Relaxed structures: Ba2GeSe4

Biaxial strain was applied to Ba2GeSe4 in the (100) plane. Positive strain is tensile. The atoms and the rest of the lattice relaxed, so that the only stress is the imposed one.

Ba2GeSe4 (P21/m), relaxed in r2SCAN (VASP):
{"group": "P2_1/m", "cell": {"a": 7.1, "b": 7.14, "c": 9.2, "beta": 108.83}, "sites": [["Ba", "2e", 0.2162, 0.25, 0.0476], ["Ba", "2e", 0.2803, 0.25, 0.574], ["Ge", "2e", 0.2098, 0.75, 0.7909], ["Se", "2e", 0.3717, 0.75, 0.0592], ["Se", "2e", 0.4133, 0.75, 0.6324], ["Se", "4f", 0.0058, 0.5077, 0.2706]]}

Ba2GeSe4 (P21/m), +1% biaxial strain in the (100) plane, relaxed in r2SCAN (VASP):
{"group": "P2_1/m", "cell": {"a": 7.032, "b": 7.211, "c": 9.293, "beta": 109.19}, "sites": [["Ba", "2e", 0.2116, 0.25, 0.045], ["Ba", "2e", 0.2811, 0.25, 0.5751], ["Ge", "2e", 0.2093, 0.75, 0.7899], ["Se", "2e", 0.3692, 0.75, 0.057], ["Se", "2e", 0.4161, 0.75, 0.6353], ["Se", "4f", 0.0076, 0.5067, 0.2721]]}

Ba2GeSe4 (P21/m), +1% biaxial strain in the (100) plane, relaxed in PBEsol (VASP):
{"group": "P2_1/m", "cell": {"a": 6.888, "b": 7.077, "c": 9.181, "beta": 109.44}, "sites": [["Ba", "2e", 0.2117, 0.25, 0.0455], ["Ba", "2e", 0.2818, 0.25, 0.5764], ["Ge", "2e", 0.2059, 0.75, 0.7884], ["Se", "2e", 0.368, 0.75, 0.0603], ["Se", "2e", 0.4153, 0.75, 0.631], ["Se", "4f", 0.0159, 0.512, 0.2745]]}

Ba2GeSe4 (P21/m), +2% biaxial strain in the (100) plane, relaxed in r2SCAN (VASP):
{"group": "P2_1/m", "cell": {"a": 6.966, "b": 7.282, "c": 9.385, "beta": 109.59}, "sites": [["Ba", "2e", 0.2071, 0.25, 0.0424], ["Ba", "2e", 0.2823, 0.25, 0.5766], ["Ge", "2e", 0.2081, 0.75, 0.7885], ["Se", "2e", 0.3668, 0.75, 0.0546], ["Se", "2e", 0.4188, 0.75, 0.638], ["Se", "4f", 0.0097, 0.5057, 0.2738]]}

Ba2GeSe4 (P21/m), +2% biaxial strain in the (100) plane, relaxed in PBEsol (VASP):
{"group": "P2_1/m", "cell": {"a": 6.822, "b": 7.147, "c": 9.272, "beta": 109.84}, "sites": [["Ba", "2e", 0.2075, 0.25, 0.0431], ["Ba", "2e", 0.2827, 0.25, 0.5777], ["Ge", "2e", 0.2046, 0.75, 0.7873], ["Se", "2e", 0.3655, 0.75, 0.058], ["Se", "2e", 0.4175, 0.75, 0.6336], ["Se", "4f", 0.0181, 0.5111, 0.276]]}

Ba2GeSe4 (P21/m), +3% biaxial strain in the (100) plane, relaxed in r2SCAN (VASP):
{"group": "P2_1/m", "cell": {"a": 6.907, "b": 7.354, "c": 9.477, "beta": 109.96}, "sites": [["Ba", "2e", 0.2032, 0.25, 0.04], ["Ba", "2e", 0.2827, 0.25, 0.5777], ["Ge", "2e", 0.2071, 0.75, 0.7874], ["Se", "2e", 0.3648, 0.75, 0.0524], ["Se", "2e", 0.4209, 0.75, 0.6406], ["Se", "4f", 0.0116, 0.5047, 0.2751]]}

Ba2GeSe4 (P21/m), +3% biaxial strain in the (100) plane, relaxed in PBEsol (VASP):
{"group": "P2_1/m", "cell": {"a": 6.764, "b": 7.217, "c": 9.363, "beta": 110.24}, "sites": [["Ba", "2e", 0.2037, 0.25, 0.041], ["Ba", "2e", 0.283, 0.25, 0.5788], ["Ge", "2e", 0.2037, 0.75, 0.7864], ["Se", "2e", 0.3639, 0.75, 0.0559], ["Se", "2e", 0.4192, 0.75, 0.6361], ["Se", "4f", 0.02, 0.5101, 0.2771]]}

Ba2GeSe4 (P21/m), +3% biaxial strain in the (100) plane, other dimensions held, relaxed in r2SCAN (VASP):
{"group": "P2_1/m", "cell": {"a": 7.125, "b": 7.354, "c": 9.477, "beta": 109.35}, "sites": [["Ba", "2e", 0.2105, 0.25, 0.0437], ["Ba", "2e", 0.2729, 0.25, 0.5716], ["Ge", "2e", 0.2136, 0.75, 0.7915], ["Se", "2e", 0.3708, 0.75, 0.0539], ["Se", "2e", 0.4191, 0.75, 0.6401], ["Se", "4f", 0.0016, 0.503, 0.2701]]}

Ba2GeSe4 (P21/m), +3% biaxial strain in the (100) plane, other dimensions held, relaxed in PBEsol (VASP):
{"group": "P2_1/m", "cell": {"a": 6.983, "b": 7.217, "c": 9.363, "beta": 109.59}, "sites": [["Ba", "2e", 0.2104, 0.25, 0.0444], ["Ba", "2e", 0.2743, 0.25, 0.5729], ["Ge", "2e", 0.2106, 0.75, 0.7903], ["Se", "2e", 0.3698, 0.75, 0.0574], ["Se", "2e", 0.4182, 0.75, 0.6359], ["Se", "4f", 0.0093, 0.5083, 0.2722]]}
